Crystal record: Hf2Nb2Al3 (P6/mmm)

This crystal was built from Hf2Zr2Al3 (P6/mmm) by replacing Zr by Nb.

Structure relaxed by r2SCAN in our DFT code. Relaxed separately: the hybrid HSE06 (our DFT code).

Computing times, on virtual CPUs of a shared AMD EPYC server
Method | k-points | One run
r2SCAN (our DFT code) | 8×8×7 | 20 s on 1 CPU
SCAN (VASP) | 8×8×7 | not given
mBEEF (VASP) | 8×8×7 | not given
HSE06 (our DFT code) | 7×7×6 | 59 s on 4 CPUs
HISS (our DFT code) | 7×7×6 | 60 s on 4 CPUs
PBEsol+DMFT (w2dynamics) | 8×10×10 | not given
One run is the wall time to compute the 7-atom cell from scratch, at fixed geometry with those k-points, plus any analysis of its bands, orbitals and charges, which differs between methods. DMFT's k-points and times are for primitive cells, which can have fewer atoms, and one run covers its bands and all the iterations of its loop.

The resistivity is only the part that phonons cause in a perfect, ordered crystal, by the Boltzmann equation with harmonic phonons and no thermal expansion. In tests, half of 74 compounds measured 1.1 to 2 times r2SCAN's value, or 1.2 to 2.1 times PBEsol's, in part from their defects. A quarter measured more, carbides often several times as much, and a few about a third less than was computed. Spin-orbit coupling is left out, and can matter with Hf: in tests with Ta, W, Re, Ir and Pt, leaving it out put the resistivity 4 to 36% low. With a mean free path under about 3 nm a real metal's resistivity begins to saturate. That is left out, and may be why PBEsol puts titanium's and vanadium's about 25% high. Vanadium's is 60% high in r2SCAN, which makes its coupling too strong. The mean over directions is the inverse of the mean conductivity, and is near a polycrystal's value. HSE06 tends to make a metal's bands too wide and its moments too large, so a GGA is often nearer to measurement.

Property | r2SCAN | HSE06
Formation energy (eV/atom) | −0.280 | −0.259
Volume per atom (Å³) | 17.86 | 17.88
Resistivity from phonons at 300 K (mean over directions), in μΩ cm | 51.0 | n/a
Bulk modulus (GPa) | n/a | 140

It has no band gap in r2SCAN, and the states at the Fermi level are mainly Nb d and Hf d. It has none in HSE06 or HISS either. Dynamical mean-field theory (PBEsol+DMFT in w2dynamics; U = 3 eV and J = 0.48 eV on Nb d) describes the paramagnet at 600 K. Such results depend on U and J. The paramagnet is a Fermi liquid. It has a mass enhancement of 1.1 and no large unscreened d moment.

At 0 K, r2SCAN finds no imaginary vibration in a supercell of 56 atoms.

The crystal is hexagonal (P6/mmm). Its primitive cell in POSCAR format:
Hf2Nb2Al3
1.0
5.2587 0 0
-2.6293 4.5541 0
0 0 5.2201
Al Nb Hf
3 2 2
Direct
0.5 0 0.5
0.5 0.5 0.5
0 0.5 0.5
0.3333 0.6667 0
0.6667 0.3333 0
0 0 0.2388
0 0 0.7612